Relaxed structures: Hf2ZrSe6

In Hf2ZrSe6, one Se atom in 36 (next to 3 Hf) was replaced by Te or Bi. All runs used one cell of 54 atoms, in which the atoms and the lattice relaxed.

Hf2ZrSe6 (C2/m), relaxed in r2SCAN+D3(BJ)-ATM:
{"group": "C2/m", "cell": {"a": 14.076, "b": 3.768, "c": 9.027, "beta": 106.07}, "sites": [["Hf", "4i", 0.1668, 0.5, 0.3339], ["Se", "4i", 0.0287, 0, 0.3075], ["Se", "4i", 0.1403, 0.5, 0.0296], ["Se", "4i", 0.1948, 0.5, 0.6387], ["Zr", "2a", 0, 0, 0]]}

Te substituting for Se (next to 3 Hf) in Hf2ZrSe6 (C2/m), 1 in 36, relaxed in PBE+D3(BJ):
54
Lattice="4.395 5.5962 8.6376 -4.395 5.5962 -8.6376 -13.7925 0 -0.2307" pbc="T T T"
Se -9.394 5.596 -8.487
Hf -16.71 3.734 -5.995
Se -4.818 5.596 -5.989
Hf -9.837 5.596 -5.863
Se -14.808 5.596 -5.758
Se -7.933 3.735 -5.629
Se -7.933 7.457 -5.629
Se -10.276 5.596 -3.227
Hf -15.208 1.896 -3.116
Se -3.349 3.74 -3.129
Hf -15.249 5.596 -3.12
Se -3.349 7.452 -3.129
Hf -15.208 9.296 -3.116
Hf -8.375 3.734 -2.992
Hf -8.375 7.458 -2.992
Se -13.334 3.746 -2.887
Se -13.334 7.446 -2.887
Se -6.487 1.871 -2.76
Se -6.473 5.596 -2.77
Se -6.487 9.321 -2.76
Se -8.821 3.738 -0.36
Se -8.821 7.454 -0.36
Se -1.895 1.867 -0.251
Se -1.902 5.596 -0.258
Se -1.895 9.325 -0.251
Zr -13.777 0 -0.232
Zr -13.781 3.729 -0.234
Zr -13.781 7.463 -0.234
Zr -6.914 1.867 -0.106
Zr -6.895 5.596 -0.115
Zr -6.914 9.325 -0.106
Se -11.86 1.864 0.014
Se -11.862 5.596 -0.005
Se -11.86 9.329 0.014
Se -4.984 3.725 0.134
Se -4.984 7.467 0.134
Se -7.335 1.871 2.546
Se -7.327 5.596 2.536
Se -7.335 9.321 2.546
Hf -12.315 1.862 2.642
Se -0.42 3.723 2.639
Hf -12.303 5.596 2.6
Se -0.42 7.47 2.639
Hf -5.431 3.731 2.765
Hf -5.431 7.461 2.765
Se -10.417 3.734 2.885
Se -10.417 7.458 2.885
Se -3.531 5.596 3.01
Se -5.878 3.73 5.401
Se -5.878 7.463 5.401
Hf -3.985 5.596 5.646
Te 0.833 5.596 5.62
Se -8.957 5.596 5.746
Se -4.429 5.596 8.275

Bi substituting for Se (next to 3 Hf) in Hf2ZrSe6 (C2/m), 1 in 36, spin-polarized, relaxed in PBE+D3(BJ):
54
Lattice="4.3809 5.5726 8.6026 -4.3809 5.5726 -8.6026 -13.8372 0 -0.1844" pbc="T T T"
Zr -18.198 5.573 -8.783
Se -9.415 5.573 -8.45
Se -4.813 5.573 -5.957
Hf -16.742 3.722 -5.93
Hf -9.841 5.573 -5.824
Se -14.834 5.573 -5.687
Se -7.936 3.718 -5.593
Se -7.936 7.427 -5.593
Se -10.294 5.573 -3.19
Hf -15.181 1.894 -3.088
Se -3.347 3.691 -3.113
Se -3.347 7.454 -3.113
Hf -15.181 9.251 -3.088
Hf -8.385 3.719 -2.96
Hf -8.385 7.426 -2.96
Hf -1.468 5.573 -2.871
Se -13.359 3.745 -2.828
Se -13.359 7.4 -2.828
Se -6.502 1.852 -2.719
Se -6.479 5.573 -2.742
Se -6.502 9.294 -2.719
Se -1.918 1.835 -0.275
Se -8.858 3.731 -0.335
Se -8.858 7.414 -0.335
Se -1.918 9.31 -0.275
Se -1.923 5.573 -0.246
Zr -6.961 1.861 -0.07
Zr -6.918 5.573 -0.09
Zr -6.961 9.284 -0.07
Se -11.904 1.866 0.049
Zr -0.009 3.712 0.01
Se -11.907 5.573 0.017
Zr -0.009 7.433 0.01
Se -11.904 9.279 0.049
Se -5.008 3.703 0.148
Se -5.008 7.442 0.148
Se -7.366 1.861 2.576
Hf -12.289 5.573 2.598
Se -7.359 5.573 2.555
Se -7.366 9.284 2.576
Hf -12.361 1.85 2.672
Se -0.414 3.721 2.666
Se -0.414 7.424 2.666
Hf -5.457 3.716 2.774
Hf -5.457 7.429 2.774
Se -10.432 3.701 2.886
Se -10.432 7.444 2.886
Se -3.554 5.573 3.022
Se -5.917 3.705 5.406
Se -5.917 7.44 5.406
Hf -4.038 5.573 5.654
Bi 0.666 5.573 5.681
Se -8.961 5.573 5.766
Se -4.49 5.573 8.277

Bi substituting for Se (next to 3 Hf) in Hf2ZrSe6 (C2/m), 1 in 36, spin-polarized, relaxed in r2SCAN+D3(BJ)-ATM:
54
Lattice="4.4308 5.6493 8.7091 -4.4308 5.6493 -8.7091 -14.1798 0 -0.0925" pbc="T T T"
Se -9.657 5.649 -8.471
Se -4.813 5.649 -6.056
Hf -17.113 3.773 -5.908
Hf -10.057 5.649 -5.84
Se -8.174 3.77 -5.587
Se -15.229 5.649 -5.646
Se -8.174 7.529 -5.587
Se -3.329 3.754 -3.182
Se -10.463 5.649 -3.202
Se -3.329 7.544 -3.182
Hf -15.652 5.649 -3.008
Hf -8.582 3.769 -2.948
Hf -8.582 7.529 -2.948
Se -13.741 3.792 -2.75
Se -13.741 7.506 -2.75
Se -6.72 1.881 -2.689
Se -6.701 5.649 -2.708
Se -6.72 9.417 -2.689
Se -1.886 1.863 -0.302
Se -9.007 3.778 -0.315
Se -1.892 5.649 -0.28
Se -9.007 7.52 -0.315
Se -1.886 9.436 -0.302
Zr -7.127 1.886 -0.027
Zr 0.001 3.763 0.002
Zr -7.093 5.649 -0.044
Zr 0.001 7.536 0.002
Zr -7.127 9.413 -0.027
Se -12.268 5.649 0.148
Se -12.263 1.89 0.168
Se -5.205 3.757 0.228
Se -5.205 7.542 0.228
Se -12.263 9.409 0.168
Se -7.502 1.887 2.632
Se -7.492 5.649 2.615
Se -7.502 9.411 2.632
Se -0.367 3.77 2.674
Hf -12.618 5.649 2.746
Se -0.367 7.529 2.674
Hf -12.682 1.876 2.801
Hf -5.617 3.767 2.862
Hf -5.617 7.532 2.862
Se -10.781 3.753 3.04
Se -10.781 7.545 3.04
Se -3.741 5.649 3.129
Se -6.033 3.76 5.5
Se -6.033 7.538 5.5
Hf -11.122 3.739 5.669
Bi 0.716 5.649 5.746
Hf -11.122 7.56 5.669
Hf -4.171 5.649 5.767
Se -9.299 5.649 5.944
Se -4.588 5.649 8.4
Zr -9.724 5.649 8.613
